Orthorhombic BaNi2Si from first principles

The starting structure is a calculated one from the Open Quantum Materials Database.

Method
We optimised the atoms and lattice with plane-wave r2SCAN in our DFT code, keeping the symmetry. We then ran the hybrid HSE06 (our DFT code) on the result. For comparison we relaxed it with PBEsol (our DFT code) and the machine-learned potential MACE-MPA-0.

Computing times, on virtual CPUs of a shared AMD EPYC server
Method | k-points | One run
r2SCAN (our DFT code) | 10×6×7 | 1.8 min on 1 CPU
r2SCAN (VASP) | 10×6×7 | not given
PBEsol (our DFT code) | 10×6×7 | 67 s on 1 CPU
TM (VASP) | 10×6×7 | not given
r2SCAN (our DFT code, second run) | 10×6×7 | 92 s on 1 CPU
HSE06 (our DFT code) | 10×6×7 | 2.3 min on 8 CPUs
MACE-MPA-0 | n/a | under 1 s on 1 CPU
PBEsol+DMFT (w2dynamics) | 8×6×6 | not given
One run is the wall time to compute the 8-atom cell from scratch, at fixed geometry with those k-points, plus any analysis of its bands, orbitals and charges, which differs between methods. DMFT's k-points and times are for primitive cells, which can have fewer atoms, and one run covers its bands and all the iterations of its loop.

The properties listed below are for a state with no moment on Ni. HSE06 tends to make a metal's bands too wide and its moments too large, so a GGA is often nearer to measurement. The density of states is a broadened average over interpolated bands, and can be 20% or more from the value at the Fermi level itself.

Structure
The crystal is orthorhombic (Pmmn). Its primitive cell in extended XYZ format, in Å:
8
Lattice="4.0285 0 0 0 6.4954 0 0 0 6.0413" pbc="T T T"
Si 2.014 0 2.46
Si 0 3.248 3.581
Ni 2.014 2.045 3.592
Ni 0 1.202 2.449
Ni 2.014 4.45 3.592
Ni 0 5.293 2.449
Ba 2.014 3.248 0.733
Ba 0 0 5.308

Properties
Property | Method and value
Formation energy (eV/atom) | r2SCAN gives −0.467, PBEsol gives −0.491, MACE-MPA-0 gives −0.444
Volume per atom (Å³) | r2SCAN gives 19.76, PBEsol gives 19.20, MACE-MPA-0 gives 20.40
Bulk modulus (GPa) | PBEsol gives 70, MACE-MPA-0 gives 64
Density of states at E_F (states/eV per atom) | r2SCAN gives 0.44, HSE06 gives 0.33, PBEsol gives 0.47
Shear modulus (GPa) | PBEsol gives 25, MACE-MPA-0 gives 22
Debye temperature from elasticity (K) | PBEsol gives 252, MACE-MPA-0 gives 239
Highest phonon at Γ (cm⁻¹) | PBEsol gives 394, MACE-MPA-0 gives 358

It has no band gap in r2SCAN. It has none in HSE06 either. Dynamical mean-field theory (PBEsol+DMFT in w2dynamics; U = 8.5 eV and J = 0.93 eV on Ni d) describes the paramagnet at 600 K. Such results depend on U and J. The paramagnet is a Fermi liquid. It has a mass enhancement of 1.2 and no large unscreened d moment.

Stability
At 0 K, PBEsol finds no imaginary vibration at the zone centre.